Relaxed structures: LaIrSi3

The amount of Al in LaIrSi3 was varied, by putting it in place of one Si atom (5-fold site) in cells of 45, 25 and 10 atoms. In each cell the atoms and the lattice relaxed.

Al substituting for Si (5-fold site) in LaIrSi3 (I4mm), 3.7% Al, relaxed in r2SCAN (VASP):
{"group": "I4mm", "cell": {"a": 12.872, "c": 9.898}, "sites": [["Al", "2a", 0, 0, 0.0758], ["Ir", "2a", 0, 0, 0.3249], ["Ir", "8c", 0.1679, 0.1679, 0.8199], ["Ir", "8d", 0, 0.3338, 0.3214], ["La", "2a", 0, 0, 0.6696], ["La", "8c", 0.1672, 0.1672, 0.1654], ["La", "8d", 0, 0.3336, 0.6648], ["Si", "4b", 0, 0.5, 0.4292], ["Si", "8c", 0.1665, 0.1665, 0.5794], ["Si", "8d", 0, 0.1667, 0.4288], ["Si", "8d", 0, 0.1735, 0.927], ["Si", "8d", 0, 0.3339, 0.08], ["Si", "16e", 0.1665, 0.3332, 0.4288]]}

Al substituting for Si (5-fold site) in LaIrSi3 (I4mm), 3.7% Al, relaxed in PBEsol (VASP):
{"group": "I4mm", "cell": {"a": 12.78, "c": 9.841}, "sites": [["Al", "2a", 0, 0, 0.7422], ["Ir", "2a", 0, 0, 0.9909], ["Ir", "8c", 0.1679, 0.1679, 0.4859], ["Ir", "8d", 0, 0.3338, 0.9874], ["La", "2a", 0, 0, 0.3361], ["La", "8c", 0.1674, 0.1674, 0.8323], ["La", "8d", 0, 0.3337, 0.3319], ["Si", "4b", 0, 0.5, 0.0963], ["Si", "8c", 0.1665, 0.1665, 0.2457], ["Si", "8d", 0, 0.1667, 0.0958], ["Si", "8d", 0, 0.1729, 0.5936], ["Si", "8d", 0, 0.3338, 0.7465], ["Si", "16e", 0.1665, 0.3332, 0.0959]]}

Al substituting for Si (5-fold site) in LaIrSi3 (I4mm), 6.67% Al, relaxed in r2SCAN (VASP):
{"group": "I4", "cell": {"a": 9.604, "c": 9.905}, "sites": [["Al", "2a", 0, 0, 0.2099], ["Ir", "2a", 0, 0, 0.4587], ["Ir", "8c", 0.1003, 0.3022, 0.9535], ["La", "2a", 0, 0, 0.803], ["La", "8c", 0.1005, 0.3008, 0.2987], ["Si", "4b", 0, 0.5, 0.0621], ["Si", "8c", 0.0993, 0.2997, 0.713], ["Si", "8c", 0.0994, 0.7998, 0.5624], ["Si", "8c", 0.1041, 0.7927, 0.0603]]}

Al substituting for Si (5-fold site) in LaIrSi3 (I4mm), 6.67% Al, relaxed in PBEsol (VASP):
{"group": "I4", "cell": {"a": 9.537, "c": 9.85}, "sites": [["Al", "2a", 0, 0, 0.2095], ["Ir", "2a", 0, 0, 0.458], ["Ir", "8c", 0.1004, 0.3021, 0.9529], ["La", "2a", 0, 0, 0.8029], ["La", "8c", 0.1006, 0.3011, 0.299], ["Si", "4b", 0, 0.5, 0.0626], ["Si", "8c", 0.0994, 0.7998, 0.5629], ["Si", "8c", 0.0994, 0.2997, 0.7129], ["Si", "8c", 0.1038, 0.7931, 0.0602]]}

Al substituting for Si (5-fold site) in LaIrSi3 (I4mm), 16.7% Al, relaxed in r2SCAN (VASP):
10
Lattice="-2.1563 2.1563 4.9612 2.1563 -2.1563 4.9612 4.3129 4.3129 0" pbc="T T T"
Si 2.156 2.156 0.852
Ir 0 0 3.403
La 2.156 2.156 4.972
Al 0 0 5.859
Si 2.246 0.003 7.337
Si 4.31 2.067 7.337
Si 0.003 2.246 7.337
Si 2.067 4.31 7.337
Ir 2.156 2.156 8.402
La 0 0 9.884

Al substituting for Si (5-fold site) in LaIrSi3 (I4mm), 16.7% Al, relaxed in PBEsol (VASP):
10
Lattice="-2.1407 2.1407 4.9353 2.1407 -2.1407 4.9353 4.2847 4.2847 0" pbc="T T T"
Si 2.142 2.142 0.845
Ir 0 0 3.39
La 2.142 2.142 4.94
Al 0 0 5.831
Si 2.223 0.004 7.298
Si 4.281 2.061 7.298
Si 0.004 2.223 7.298
Si 2.061 4.281 7.298
Ir 2.142 2.142 8.361
La 0 0 9.834

Al substituting for Si (5-fold site) in LaIrSi3 (I4mm), 16.7% Al, relaxed in LDA (Quantum ESPRESSO):
10
Lattice="-2.1278 2.1278 4.9047 2.1278 -2.1278 4.9047 4.2592 4.2592 0" pbc="T T T"
Si 2.13 2.13 0.84
Ir 0 0 3.367
La 2.13 2.13 4.91
Al 0 0 5.793
Si 2.207 0.004 7.253
Si 4.255 2.052 7.253
Si 0.004 2.207 7.253
Si 2.052 4.255 7.253
Ir 2.13 2.13 8.308
La 0 0 9.776
